Relaxed structures: HfTaPtSe6

In a sheet of HfTaPtSe6, one Se atom in 18 (next to 1 Hf and 2 Ta) was replaced by S or As. All runs used one cell of 27 atoms, in which the atoms and the in-plane lattice relaxed.

A sheet of HfTaPtSe6, relaxed in LDA (VASP):
27
Lattice="7.8805 7.046 0 -9.965 3.5279 0 0 0 16.3261" pbc="T T F"
Se -1.296 1.575 6.495
Se -4.659 2.743 6.503
Se -1.991 5.1 6.495
Se -5.353 6.268 6.503
Se 3.917 6.265 6.503
Se -2.686 8.625 6.495
Se -8.037 3.908 6.754
Se 1.233 3.905 6.754
Se 0.538 7.429 6.754
Pt -0.854 3.493 8.07
Pt -1.549 7.018 8.07
Pt 7.721 7.015 8.07
Hf -3.193 1.201 8.159
Ta -6.465 2.387 8.188
Hf -3.888 4.726 8.159
Ta -7.159 5.912 8.188
Ta 2.111 5.909 8.188
Hf -4.583 8.251 8.159
Se 0.541 1.937 9.439
Se -0.154 5.462 9.439
Se -0.849 8.987 9.439
Se -2.672 3.135 9.8
Se -6.039 4.302 9.805
Se 3.231 4.299 9.805
Se -3.367 6.659 9.8
Se 5.903 6.656 9.8
Se 2.536 7.823 9.805

A sheet of HfTaPtSe6, relaxed in PBE (CP2K):
27
Lattice="8.1491 7.2405 0 -10.2873 3.606 0 0 0 16.3261" pbc="T T F"
Se -1.335 1.615 6.523
Se -4.84 2.802 6.5
Se -2.048 5.23 6.523
Se -5.552 6.417 6.5
Se 4.022 6.427 6.5
Se -2.76 8.846 6.523
Se -8.276 4.002 6.725
Se 1.298 4.012 6.725
Se 0.586 7.627 6.725
Pt -0.821 3.594 8.078
Pt -1.534 7.21 8.078
Pt 8.04 7.219 8.078
Hf -3.334 1.221 8.151
Ta -6.714 2.432 8.191
Hf -4.046 4.836 8.151
Ta -7.426 6.048 8.191
Ta 2.148 6.058 8.191
Hf -4.759 8.452 8.151
Se 0.589 1.994 9.473
Se -0.124 5.61 9.473
Se -0.837 9.225 9.473
Se -2.743 3.215 9.772
Se -6.24 4.404 9.801
Se 3.335 4.413 9.801
Se -3.456 6.831 9.772
Se 6.119 6.84 9.772
Se 2.622 8.029 9.801

S substituting for Se (next to 1 Hf and 2 Ta) in a sheet of HfTaPtSe6, 1 in 18, relaxed in LDA (VASP):
27
Lattice="7.8815 7.0329 0 -9.961 3.5155 0 0 0 16.3261" pbc="T T F"
Se -1.266 1.586 6.478
Se -4.657 2.703 6.495
Se -5.362 6.281 6.495
Se 3.93 6.254 6.521
Se -2.649 8.601 6.478
Se -2.052 5.075 6.576
Se -8.042 3.894 6.735
Se 1.238 3.904 6.756
Se 0.547 7.406 6.756
Pt -0.839 3.479 8.082
Pt -1.536 7.011 8.082
Pt 7.729 7.003 8.07
Hf -3.139 1.233 8.157
Ta -6.467 2.373 8.202
Hf -4.056 4.68 8.194
Ta -7.162 5.898 8.202
Ta 2.138 5.901 8.187
Hf -4.516 8.217 8.157
Se -0.155 5.449 9.446
Se 0.553 1.926 9.456
Se -0.837 8.977 9.456
S -6.099 4.277 9.63
Se -2.678 3.145 9.806
Se 3.258 4.294 9.808
Se -3.363 6.622 9.806
Se 5.919 6.646 9.802
Se 2.564 7.812 9.808

S substituting for Se (next to 1 Hf and 2 Ta) in a sheet of HfTaPtSe6, 1 in 18, relaxed in PBE (CP2K):
27
Lattice="8.138 7.2218 0 -10.27 3.5928 0 0 0 16.3261" pbc="T T F"
Se -1.314 1.621 6.511
Se -4.826 2.772 6.487
Se -5.545 6.419 6.487
Se 4.026 6.411 6.516
Se -2.732 8.816 6.511
Se -2.086 5.206 6.591
Se -8.273 3.987 6.702
Se 1.3 4.005 6.731
Se 0.591 7.603 6.731
Pt -0.811 3.579 8.094
Pt -1.524 7.196 8.094
Pt 8.034 7.201 8.077
Hf -3.291 1.242 8.157
Ta -6.701 2.434 8.197
Hf -4.172 4.795 8.182
Ta -7.408 6.019 8.197
Ta 2.162 6.044 8.192
Hf -4.705 8.416 8.157
Se 0.604 1.978 9.487
Se -0.124 5.593 9.486
Se -0.823 9.213 9.487
S -6.268 4.382 9.611
Se -2.748 3.218 9.785
Se 3.346 4.395 9.804
Se -3.453 6.794 9.785
Se 6.124 6.825 9.781
Se 2.632 8.019 9.804

As substituting for Se (next to 1 Hf and 2 Ta) in a sheet of HfTaPtSe6, 1 in 18, relaxed in LDA (VASP):
27
Lattice="7.8338 7.0385 0 -9.919 3.5388 0 0 0 16.3261" pbc="T T F"
Se -1.962 5.107 6.442
Se -1.296 1.575 6.497
Se -4.651 2.743 6.511
Se -5.347 6.274 6.511
Se 3.908 6.265 6.487
Se -2.686 8.628 6.497
Se -8.001 3.917 6.737
Se 1.228 3.868 6.748
Se 0.519 7.465 6.748
Pt -0.869 3.494 8.065
Hf -3.808 4.744 8.129
Ta 2.074 5.903 8.117
Pt -1.563 7.015 8.065
Pt 7.674 7.007 8.071
Hf -3.18 1.204 8.174
Ta -6.417 2.486 8.239
Ta -7.079 5.842 8.239
Hf -4.57 8.257 8.174
Se 0.526 1.942 9.437
Se -0.169 5.461 9.421
Se -0.862 8.98 9.437
Se -2.682 3.146 9.814
Se 3.193 4.313 9.779
Se -3.373 6.649 9.814
Se 5.864 6.65 9.813
Se 2.506 7.799 9.779
As -6.003 4.311 9.893

As substituting for Se (next to 1 Hf and 2 Ta) in a sheet of HfTaPtSe6, 1 in 18, relaxed in PBE (CP2K):
27
Lattice="8.1075 7.2334 0 -10.2462 3.6152 0 0 0 16.3261" pbc="T T F"
Se -1.33 1.611 6.533
Se -4.819 2.799 6.508
Se -2.043 5.232 6.481
Se -5.535 6.43 6.508
Se 4.011 6.426 6.484
Se -2.757 8.854 6.533
Se -8.237 4.011 6.688
Se 1.283 3.984 6.714
Se 0.561 7.65 6.714
Pt -0.838 3.597 8.074
Ta 2.109 6.051 8.112
Pt -1.549 7.203 8.074
Pt 8.017 7.216 8.08
Hf -3.331 1.226 8.173
Ta -6.671 2.54 8.228
Hf -3.985 4.849 8.151
Ta -7.347 5.967 8.228
Hf -4.755 8.45 8.173
Se 0.578 2.008 9.468
Se -0.143 5.607 9.457
Se -0.841 9.21 9.468
Se -2.744 3.219 9.798
Se 3.301 4.425 9.77
Se -3.456 6.829 9.798
Se 6.098 6.837 9.779
Se 2.595 8.008 9.77
As -6.22 4.409 9.876
